Relaxed structures: NiSi2

In NiSi2, one Si atom in 16 was replaced by Ti, Ru or Ir. All runs used one cell of 24 atoms, in which the atoms and the lattice relaxed.

NiSi2 (Fm-3m), relaxed in OFR2 (VASP):
{"group": "Fm-3m", "cell": {"a": 5.387}, "sites": [["Ni", "4a", 0, 0, 0], ["Si", "8c", 0.25, 0.25, 0.25]]}

Ti substituting for Si in NiSi2 (Fm-3m), 1 in 16, relaxed in r2SCAN (our DFT code):
{"group": "F-43m", "cell": {"a": 10.815}, "sites": [["Ni", "16e", 0.1245, 0.1245, 0.6245], ["Ni", "16e", 0.1271, 0.1271, 0.1271], ["Si", "4b", 0, 0, 0.5], ["Si", "4c", 0.25, 0.25, 0.25], ["Si", "4d", 0.25, 0.25, 0.75], ["Si", "24f", 0, 0, 0.2496], ["Si", "24g", 0.0006, 0.25, 0.25], ["Ti", "4a", 0, 0, 0]]}

Ti substituting for Si in NiSi2 (Fm-3m), 1 in 16, relaxed in PBEsol (our DFT code):
{"group": "F-43m", "cell": {"a": 10.82}, "sites": [["Ni", "16e", 0.1243, 0.1243, 0.6243], ["Ni", "16e", 0.1269, 0.1269, 0.1269], ["Si", "4b", 0, 0, 0.5], ["Si", "4c", 0.25, 0.25, 0.25], ["Si", "4d", 0.25, 0.25, 0.75], ["Si", "24f", 0, 0, 0.249], ["Si", "24g", 0.0006, 0.25, 0.25], ["Ti", "4a", 0, 0, 0]]}

Ti substituting for Si in NiSi2 (Fm-3m), 1 in 16, relaxed in OFR2 (VASP):
{"group": "F-43m", "cell": {"a": 10.814}, "sites": [["Ni", "16e", 0.1243, 0.1243, 0.6243], ["Ni", "16e", 0.1269, 0.1269, 0.1269], ["Si", "4b", 0, 0, 0.5], ["Si", "4c", 0.25, 0.25, 0.25], ["Si", "4d", 0.25, 0.25, 0.75], ["Si", "24f", 0, 0, 0.2494], ["Si", "24g", 0.0006, 0.25, 0.25], ["Ti", "4a", 0, 0, 0]]}

Ru substituting for Si in NiSi2 (Fm-3m), 1 in 16, relaxed in r2SCAN (our DFT code):
{"group": "F-43m", "cell": {"a": 10.774}, "sites": [["Ni", "16e", 0.1252, 0.1252, 0.6252], ["Ni", "16e", 0.1316, 0.1316, 0.1316], ["Ru", "4a", 0, 0, 0], ["Si", "4b", 0, 0, 0.5], ["Si", "4c", 0.25, 0.25, 0.25], ["Si", "4d", 0.25, 0.25, 0.75], ["Si", "24f", 0, 0, 0.242], ["Si", "24g", 0.0004, 0.25, 0.75]]}

Ru substituting for Si in NiSi2 (Fm-3m), 1 in 16, relaxed in PBEsol (our DFT code):
{"group": "F-43m", "cell": {"a": 10.774}, "sites": [["Ni", "16e", 0.125, 0.125, 0.625], ["Ni", "16e", 0.1318, 0.1318, 0.1318], ["Ru", "4a", 0, 0, 0], ["Si", "4b", 0, 0, 0.5], ["Si", "4c", 0.25, 0.25, 0.25], ["Si", "4d", 0.25, 0.25, 0.75], ["Si", "24f", 0, 0, 0.2408], ["Si", "24g", 0.0004, 0.25, 0.75]]}

Ru substituting for Si in NiSi2 (Fm-3m), 1 in 16, relaxed in OFR2 (VASP):
{"group": "F-43m", "cell": {"a": 10.77}, "sites": [["Ni", "16e", 0.1251, 0.1251, 0.6251], ["Ni", "16e", 0.1316, 0.1316, 0.1316], ["Ru", "4a", 0, 0, 0], ["Si", "4b", 0, 0, 0.5], ["Si", "4c", 0.25, 0.25, 0.25], ["Si", "4d", 0.25, 0.25, 0.75], ["Si", "24f", 0, 0, 0.2417], ["Si", "24g", 0.0003, 0.25, 0.75]]}

Ir substituting for Si in NiSi2 (Fm-3m), 1 in 16, relaxed in r2SCAN (our DFT code):
{"group": "F-43m", "cell": {"a": 10.784}, "sites": [["Ir", "4a", 0, 0, 0], ["Ni", "16e", 0.1254, 0.1254, 0.6254], ["Ni", "16e", 0.1333, 0.1333, 0.1333], ["Si", "4b", 0, 0, 0.5], ["Si", "4c", 0.25, 0.25, 0.25], ["Si", "4d", 0.25, 0.25, 0.75], ["Si", "24f", 0, 0, 0.2398], ["Si", "24g", 0.0002, 0.25, 0.75]]}

Ir substituting for Si in NiSi2 (Fm-3m), 1 in 16, relaxed in PBEsol (our DFT code):
{"group": "F-43m", "cell": {"a": 10.783}, "sites": [["Ir", "4a", 0, 0, 0], ["Ni", "16e", 0.1253, 0.1253, 0.6253], ["Ni", "16e", 0.1332, 0.1332, 0.1332], ["Si", "4b", 0, 0, 0.5], ["Si", "4c", 0.25, 0.25, 0.25], ["Si", "4d", 0.25, 0.25, 0.75], ["Si", "24f", 0, 0, 0.2394], ["Si", "24g", 0.0003, 0.25, 0.75]]}

Ir substituting for Si in NiSi2 (Fm-3m), 1 in 16, relaxed in OFR2 (VASP):
{"group": "F-43m", "cell": {"a": 10.779}, "sites": [["Ir", "4a", 0, 0, 0], ["Ni", "16e", 0.1253, 0.1253, 0.6253], ["Ni", "16e", 0.1331, 0.1331, 0.1331], ["Si", "4b", 0, 0, 0.5], ["Si", "4c", 0.25, 0.25, 0.25], ["Si", "4d", 0.25, 0.25, 0.75], ["Si", "24f", 0, 0, 0.2398], ["Si", "24g", 0.0002, 0.25, 0.75]]}
